Relaxed structures: SnPtS2TeSe

A uniaxial stress strained SnPtS2TeSe along [010]. Positive strain is tensile. Indices refer to the conventional cell of the ordered crystal (C2/m). The atoms and the rest of the lattice relaxed, so that the only stress is the imposed one.

SnPtS2TeSe (C2/m), -2.4% uniaxial strain along [010], relaxed in r2SCAN+D3(BJ):
{"group": "C2/m", "cell": {"a": 12.052, "b": 7.372, "c": 8.656, "beta": 131.37}, "sites": [["Pt", "4g", 0, 0.2551, 0], ["S", "8j", 0.2411, 0.2485, 0.702], ["Se", "4i", 0.0418, 0.5, 0.8355], ["Sn", "4i", 0.2447, 0.5, 0.4948], ["Te", "4i", 0.0546, 0, 0.843]]}

SnPtS2TeSe (C2/m), -2.4% uniaxial strain along [010], relaxed in rVV10:
{"group": "C2/m", "cell": {"a": 11.676, "b": 7.591, "c": 8.681, "beta": 129.93}, "sites": [["Pt", "4g", 0, 0.2548, 0], ["S", "8j", 0.2358, 0.249, 0.7018], ["Se", "4i", 0.0486, 0.5, 0.8378], ["Sn", "4i", 0.2451, 0.5, 0.4944], ["Te", "4i", 0.0622, 0, 0.8456]]}

SnPtS2TeSe (C2/m), -1.2% uniaxial strain along [010], relaxed in r2SCAN+D3(BJ):
{"group": "C2/m", "cell": {"a": 11.961, "b": 7.463, "c": 8.588, "beta": 131.03}, "sites": [["Pt", "4g", 0, 0.255, 0], ["S", "8j", 0.2406, 0.2485, 0.7021], ["Se", "4i", 0.0419, 0.5, 0.8359], ["Sn", "4i", 0.2447, 0.5, 0.4947], ["Te", "4i", 0.0548, 0, 0.8434]]}

SnPtS2TeSe (C2/m), -1.2% uniaxial strain along [010], relaxed in rVV10:
{"group": "C2/m", "cell": {"a": 11.568, "b": 7.684, "c": 8.613, "beta": 129.53}, "sites": [["Pt", "4g", 0, 0.2548, 0], ["S", "8j", 0.2351, 0.2489, 0.7019], ["Se", "4i", 0.049, 0.5, 0.8383], ["Sn", "4i", 0.245, 0.5, 0.4942], ["Te", "4i", 0.0627, 0, 0.8461]]}

SnPtS2TeSe (C2/m), +1.2% uniaxial strain along [010], relaxed in r2SCAN+D3(BJ):
{"group": "C2/m", "cell": {"a": 11.762, "b": 7.644, "c": 8.456, "beta": 130.33}, "sites": [["Pt", "4g", 0, 0.255, 0], ["S", "8j", 0.2393, 0.2484, 0.702], ["Se", "4i", 0.0425, 0.5, 0.8368], ["Sn", "4i", 0.2445, 0.5, 0.4943], ["Te", "4i", 0.0555, 0, 0.8446]]}

SnPtS2TeSe (C2/m), +1.2% uniaxial strain along [010], relaxed in rVV10:
{"group": "C2/m", "cell": {"a": 11.341, "b": 7.871, "c": 8.479, "beta": 128.7}, "sites": [["Pt", "4g", 0, 0.2548, 0], ["S", "8j", 0.2337, 0.2485, 0.7021], ["Se", "4i", 0.0502, 0.5, 0.8392], ["Sn", "4i", 0.2446, 0.5, 0.4939], ["Te", "4i", 0.0637, 0, 0.8471]]}

SnPtS2TeSe (C2/m), +2.4% uniaxial strain along [010], relaxed in r2SCAN+D3(BJ):
{"group": "C2/m", "cell": {"a": 11.657, "b": 7.735, "c": 8.387, "beta": 129.95}, "sites": [["Pt", "4g", 0, 0.255, 0], ["S", "8j", 0.2387, 0.2483, 0.702], ["Se", "4i", 0.0428, 0.5, 0.837], ["Sn", "4i", 0.2444, 0.5, 0.4941], ["Te", "4i", 0.0559, 0, 0.8451]]}

SnPtS2TeSe (C2/m), +2.4% uniaxial strain along [010], relaxed in rVV10:
{"group": "C2/m", "cell": {"a": 11.224, "b": 7.964, "c": 8.413, "beta": 128.25}, "sites": [["Pt", "4g", 0, 0.2549, 0], ["S", "8j", 0.233, 0.2481, 0.7022], ["Se", "4i", 0.0511, 0.5, 0.8397], ["Sn", "4i", 0.2444, 0.5, 0.4937], ["Te", "4i", 0.0644, 0, 0.8476]]}

SnPtS2TeSe (C2/m), +2.4% uniaxial strain along [010], other dimensions held, relaxed in r2SCAN+D3(BJ):
{"group": "C2/m", "cell": {"a": 11.867, "b": 7.735, "c": 8.52, "beta": 130.68}, "sites": [["Pt", "4g", 0, 0.2549, 0], ["S", "8j", 0.2401, 0.2482, 0.7006], ["Se", "4i", 0.0417, 0.5, 0.8394], ["Sn", "4i", 0.2445, 0.5, 0.4942], ["Te", "4i", 0.0545, 0, 0.8471]]}

SnPtS2TeSe (C2/m), +2.4% uniaxial strain along [010], other dimensions held, relaxed in rVV10:
{"group": "C2/m", "cell": {"a": 11.458, "b": 7.964, "c": 8.547, "beta": 129.14}, "sites": [["Pt", "4g", 0, 0.2547, 0], ["S", "8j", 0.2345, 0.2481, 0.7008], ["Se", "4i", 0.0493, 0.5, 0.8419], ["Sn", "4i", 0.2447, 0.5, 0.4936], ["Te", "4i", 0.0627, 0, 0.8497]]}
